Relaxed structures from a DFT study of Y on B's site in BP (F-43m); neutral, Y relaxed off the site

They can include metastable forms, forms that only their symmetry keeps from distorting, and reference structures, such as a clean host or a free molecule. Many lattices were held, and may come from another functional.

A supercell with the defect (31 B, 32 P and 1 Y atoms), relaxed in r2SCAN:
64
Lattice="0 9.0641 0 -9.0641 0 0 0 0 9.0641" pbc="T T T"
B -9.043 4.528 0
B -4.546 4.546 0
B -6.809 6.808 0.009
B -4.529 9.043 0
Y -0.494 0.493 0.514
P -3.394 1.101 1.122
P -5.61 3.427 1.124
P -1.102 3.394 1.122
P -7.908 5.649 1.146
P -3.428 5.609 1.124
P -5.65 7.908 1.146
P -7.517 1.395 1.417
P -1.396 7.516 1.417
B -8.995 2.314 2.335
B -4.504 2.251 2.272
B -6.774 4.523 2.276
B -2.251 4.504 2.272
B -4.523 6.774 2.276
B -2.314 8.994 2.335
B -9.025 6.695 2.353
B -6.696 9.025 2.353
P -5.61 1.103 3.448
P -1.102 1.101 3.415
P -3.381 3.381 3.402
P -1.104 5.609 3.448
P -5.656 5.655 3.416
P -7.913 7.913 3.419
P -7.91 3.431 3.452
P -3.432 7.91 3.452
B -6.774 2.255 4.544
B -2.251 2.251 4.525
B -4.518 4.518 4.539
B -2.255 6.774 4.544
B -9.043 9.043 4.55
B -9.044 4.546 4.567
B -6.788 6.788 4.56
B -4.546 9.043 4.567
P -3.428 1.103 5.631
P -1.104 3.427 5.631
P -7.908 1.124 5.67
P -5.656 3.394 5.676
P -7.932 5.674 5.696
P -3.395 5.655 5.676
P -5.675 7.932 5.696
P -1.125 7.908 5.67
B -9.025 2.332 6.716
B -2.332 9.025 6.717
B -4.523 2.255 6.795
B -6.789 4.538 6.809
B -2.255 4.523 6.795
B -9.052 6.808 6.829
B -4.539 6.788 6.809
B -6.809 9.051 6.829
P -1.396 1.396 7.537
P -5.65 1.124 7.929
P -7.913 3.398 7.934
P -3.432 3.431 7.931
P -1.125 5.649 7.929
P -3.398 7.913 7.934
P -5.675 5.674 7.953
P -7.962 7.962 7.983
B -6.696 2.331 9.046
B -2.314 2.314 9.016
B -2.332 6.695 9.046

A supercell with the defect (107 B, 108 P and 1 Y atoms), relaxed in r2SCAN:
216
Lattice="0 13.5962 0 -13.5962 0 0 0 0 13.5962" pbc="T T T"
B -9.06 0.004 0.003
B -9.067 9.068 0.001
B -0.004 9.06 0.003
B -11.343 11.342 0.007
Y -0.486 0.496 0.485
P -7.924 1.134 1.134
P -3.407 1.108 1.109
P -5.66 3.399 1.125
P -1.109 3.408 1.108
P -10.125 3.465 1.121
P -12.453 5.672 1.133
P -7.91 5.683 1.133
P -3.399 5.661 1.125
P -10.192 7.929 1.137
P -5.683 7.91 1.133
P -1.135 7.923 1.134
P -3.465 10.125 1.122
P -12.457 10.182 1.141
P -7.93 10.191 1.137
P -10.183 12.456 1.14
P -5.672 12.452 1.133
P -12.042 1.411 1.409
P -1.404 12.047 1.403
B -13.533 2.324 2.323
B -9.043 2.273 2.271
B -4.52 2.26 2.26
B -11.31 4.549 2.265
B -6.788 4.532 2.264
B -2.261 4.521 2.26
B -13.592 6.795 2.266
B -9.055 6.801 2.267
B -4.532 6.789 2.264
B -2.272 9.043 2.272
B -11.326 9.054 2.272
B -6.801 9.055 2.267
B -9.054 11.326 2.272
B -4.548 11.31 2.265
B -2.322 13.529 2.322
B -6.795 13.593 2.266
B -13.574 11.219 2.36
B -11.222 13.57 2.36
P -5.661 1.125 3.399
P -1.11 1.108 3.406
P -12.442 3.442 3.441
P -7.918 3.402 3.402
P -3.391 3.391 3.391
P -10.186 5.672 3.405
P -5.66 5.66 3.398
P -1.125 5.661 3.399
P -12.461 7.922 3.409
P -7.931 7.93 3.404
P -3.403 7.917 3.402
P -10.193 10.193 3.402
P -5.673 10.185 3.405
P -12.452 12.45 3.414
P -3.441 12.44 3.44
P -7.922 12.46 3.409
P -10.127 1.121 3.463
P -1.123 10.125 3.464
B -11.31 2.266 4.547
B -6.788 2.266 4.531
B -2.26 2.26 4.52
B -9.056 4.533 4.532
B -4.526 4.527 4.526
B -11.322 6.799 4.538
B -6.795 6.795 4.531
B -2.265 6.789 4.531
B -9.062 9.063 4.537
B -4.533 9.056 4.532
B -11.321 11.322 4.544
B -6.799 11.323 4.538
B -2.266 11.31 4.548
B -13.581 13.581 4.544
B -13.584 4.556 4.555
B -13.594 9.019 4.576
B -9.018 13.594 4.576
B -4.555 13.584 4.555
P -12.453 1.133 5.671
P -7.91 1.133 5.682
P -3.399 1.125 5.66
P -10.186 3.405 5.672
P -5.66 3.399 5.66
P -1.125 3.399 5.66
P -12.457 5.681 5.681
P -7.928 5.666 5.666
P -3.399 5.66 5.66
P -10.195 7.934 5.671
P -5.667 7.927 5.666
P -1.134 7.91 5.682
P -12.462 10.187 5.677
P -7.935 10.195 5.671
P -3.405 10.185 5.673
P -10.188 12.461 5.677
P -5.681 12.457 5.68
P -1.133 12.452 5.671
B -13.592 2.267 6.794
B -9.055 2.269 6.8
B -4.532 2.266 6.788
B -11.322 4.539 6.798
B -6.795 4.532 6.794
B -2.265 4.532 6.788
B -13.594 6.807 6.805
B -9.062 6.8 6.799
B -4.532 6.795 6.794
B -11.327 9.066 6.808
B -6.8 9.062 6.799
B -2.268 9.055 6.8
B -13.594 11.326 6.803
B -9.066 11.327 6.808
B -4.539 11.323 6.798
B -11.325 13.595 6.803
B -6.806 13.595 6.805
B -2.266 13.593 6.794
P -10.192 1.136 7.929
P -5.683 1.133 7.91
P -1.135 1.134 7.923
P -12.461 3.409 7.921
P -7.931 3.404 7.93
P -3.402 3.402 7.918
P -10.195 5.671 7.934
P -5.667 5.666 7.927
P -1.134 5.683 7.909
P -12.465 7.938 7.937
P -7.934 7.933 7.933
P -3.405 7.93 7.93
P -10.201 10.201 7.942
P -5.672 10.195 7.934
P -1.137 10.191 7.929
P -12.464 12.464 7.935
P -7.938 12.465 7.937
P -3.409 12.46 7.921
B -2.271 2.273 9.042
B -13.594 4.578 9.017
B -4.576 13.594 9.018
B -9.067 0.002 9.067
B -0.004 0.004 9.059
B -11.326 2.273 9.053
B -6.801 2.269 9.055
B -9.062 4.538 9.062
B -4.533 4.533 9.055
B -11.327 6.809 9.065
B -6.8 6.8 9.061
B -2.268 6.801 9.054
B -9.068 9.068 9.067
B -4.538 9.063 9.062
B -0.001 9.068 9.067
B -11.336 11.337 9.075
B -6.809 11.327 9.065
B -2.272 11.326 9.054
P -3.464 1.121 10.126
P -1.121 3.465 10.125
P -12.457 1.141 10.182
P -7.93 1.136 10.191
P -10.193 3.402 10.192
P -5.673 3.405 10.185
P -12.462 5.677 10.186
P -7.934 5.671 10.195
P -3.405 5.673 10.185
P -10.201 7.942 10.2
P -5.672 7.934 10.195
P -1.137 7.929 10.191
P -12.478 10.205 10.206
P -7.943 10.201 10.201
P -3.403 10.193 10.193
P -10.206 12.478 10.206
P -5.677 12.461 10.187
P -1.141 12.456 10.183
B -13.571 2.363 11.218
B -2.36 13.57 11.221
B -11.343 0.007 11.342
B -9.054 2.273 11.325
B -4.548 2.266 11.31
B -11.321 4.545 11.32
B -6.799 4.539 11.322
B -2.265 4.549 11.309
B -13.594 6.804 11.324
B -9.065 6.809 11.326
B -4.538 6.799 11.322
B -11.336 9.075 11.335
B -6.809 9.066 11.326
B -2.272 9.054 11.325
B -9.075 11.337 11.335
B -4.545 11.322 11.321
B -0.007 11.342 11.342
B -6.803 13.595 11.325
P -1.41 1.411 12.041
P -3.442 3.442 12.441
P -10.183 1.141 12.456
P -5.671 1.133 12.452
P -12.451 3.415 12.451
P -7.922 3.409 12.46
P -10.187 5.677 12.461
P -5.681 5.681 12.457
P -1.133 5.672 12.452
P -12.464 7.935 12.463
P -7.938 7.938 12.465
P -3.41 7.922 12.46
P -10.206 10.206 12.477
P -5.677 10.187 12.461
P -1.142 10.182 12.457
P -3.414 12.45 12.452
P -12.492 12.489 12.491
P -7.935 12.464 12.463
B -2.323 2.324 13.533
B -6.795 2.267 13.592
B -11.218 2.363 13.57
B -13.581 4.546 13.58
B -9.018 4.578 13.593
B -4.555 4.556 13.583
B -11.325 6.804 13.594
B -6.806 6.807 13.594
B -2.266 6.795 13.592
B -4.577 9.019 13.594
B -2.361 11.219 13.573
B -6.804 11.326 13.594
B -4.544 13.581 13.58

A supercell with the defect (31 B, 32 P and 1 Y atoms), relaxed in HSE06 with r2SCAN's correction to the forces for the k-mesh:
64
Lattice="0 9.0329 0 -9.0329 0 0 0 0 9.0329" pbc="T T T"
Y -0.512 0.511 0.51
P -3.393 1.106 1.106
P -5.601 3.423 1.108
P -1.108 3.391 1.106
P -7.89 5.638 1.128
P -3.425 5.598 1.107
P -5.64 7.888 1.129
P -7.498 1.399 1.4
P -1.406 7.493 1.404
B -4.497 2.253 2.248
B -2.249 4.5 2.247
B -8.973 2.316 2.311
B -6.758 4.516 2.252
B -8.998 6.683 2.33
B -4.513 6.761 2.252
B -6.679 9.002 2.33
B -2.313 8.977 2.312
P -5.601 1.107 3.423
P -1.108 1.106 3.391
P -7.893 3.428 3.428
P -3.379 3.378 3.378
P -5.646 5.644 3.391
P -1.109 5.598 3.423
P -7.895 7.894 3.396
P -3.431 7.891 3.429
B -6.759 2.257 4.511
B -2.25 2.253 4.495
B -9.02 4.542 4.537
B -4.51 4.513 4.508
B -6.772 6.775 4.529
B -2.254 6.761 4.511
B -9.019 9.022 4.519
B -4.539 9.023 4.537
P -7.89 1.128 5.639
P -3.426 1.107 5.599
P -5.646 3.391 5.644
P -1.11 3.423 5.599
P -3.393 5.644 5.644
P -1.131 7.888 5.638
P -7.914 5.664 5.665
P -5.667 7.912 5.665
B -8.999 2.336 6.678
B -2.332 9.002 6.677
B -4.513 2.257 6.756
B -6.772 4.534 6.77
B -2.254 4.516 6.757
B -9.027 6.797 6.792
B -4.531 6.775 6.77
B -6.795 9.031 6.793
P -1.402 1.4 7.496
P -5.641 1.128 7.888
P -7.895 3.395 7.893
P -3.43 3.428 7.891
P -1.13 5.638 7.888
P -5.667 5.665 7.912
P -3.397 7.894 7.893
P -7.952 7.95 7.95
B -6.68 2.335 8.997
B -2.313 2.316 8.971
B -9.019 4.524 9.017
B -4.539 4.542 9.018
B -2.332 6.683 8.996
B -6.795 6.798 9.025
B -4.521 9.022 9.017

A supercell with the defect (31 B, 32 P and 1 Y atoms), relaxed in PBEsol with r2SCAN's correction to the forces for the k-mesh:
64
Lattice="0 9.0421 0 -9.0421 0 0 0 0 9.0421" pbc="T T T"
Y -0.523 0.526 0.523
P -3.395 1.105 1.108
P -5.606 3.424 1.11
P -1.108 3.392 1.108
P -7.896 5.643 1.129
P -3.426 5.603 1.11
P -5.646 7.893 1.129
P -7.501 1.407 1.41
P -1.41 7.499 1.41
B -8.984 2.317 2.315
B -4.5 2.253 2.251
B -6.764 4.519 2.255
B -2.251 4.503 2.251
B -9.004 6.691 2.331
B -4.516 6.767 2.255
B -6.689 9.006 2.331
B -2.315 8.987 2.315
P -5.606 1.107 3.426
P -1.108 1.105 3.395
P -7.899 3.43 3.433
P -3.382 3.38 3.382
P -5.65 5.648 3.395
P -1.11 5.603 3.426
P -7.902 7.9 3.4
P -3.433 7.896 3.433
B -6.764 2.258 4.516
B -2.251 2.253 4.5
B -9.026 4.546 4.544
B -4.513 4.515 4.513
B -6.777 6.78 4.534
B -2.255 6.767 4.516
B -9.027 9.03 4.525
B -4.544 9.029 4.544
P -7.896 1.127 5.646
P -3.426 1.107 5.606
P -1.11 3.424 5.606
P -1.129 7.893 5.646
P -5.65 3.393 5.65
P -3.395 5.648 5.65
P -7.921 5.671 5.674
P -5.674 7.918 5.674
B -9.004 2.334 6.689
B -2.331 9.006 6.689
B -4.516 2.258 6.764
B -6.777 4.537 6.777
B -2.255 4.519 6.764
B -9.034 6.807 6.804
B -4.534 6.78 6.777
B -6.804 9.037 6.804
P -1.41 1.407 7.501
P -5.646 1.127 7.896
P -7.902 3.397 7.902
P -3.433 3.43 7.899
P -1.129 5.643 7.896
P -5.674 5.671 7.921
P -3.4 7.9 7.902
P -7.971 7.969 7.971
B -6.689 2.334 9.004
B -2.315 2.317 8.984
B -9.027 4.528 9.027
B -4.544 4.546 9.026
B -2.331 6.691 9.004
B -6.804 6.807 9.034
B -4.525 9.03 9.027
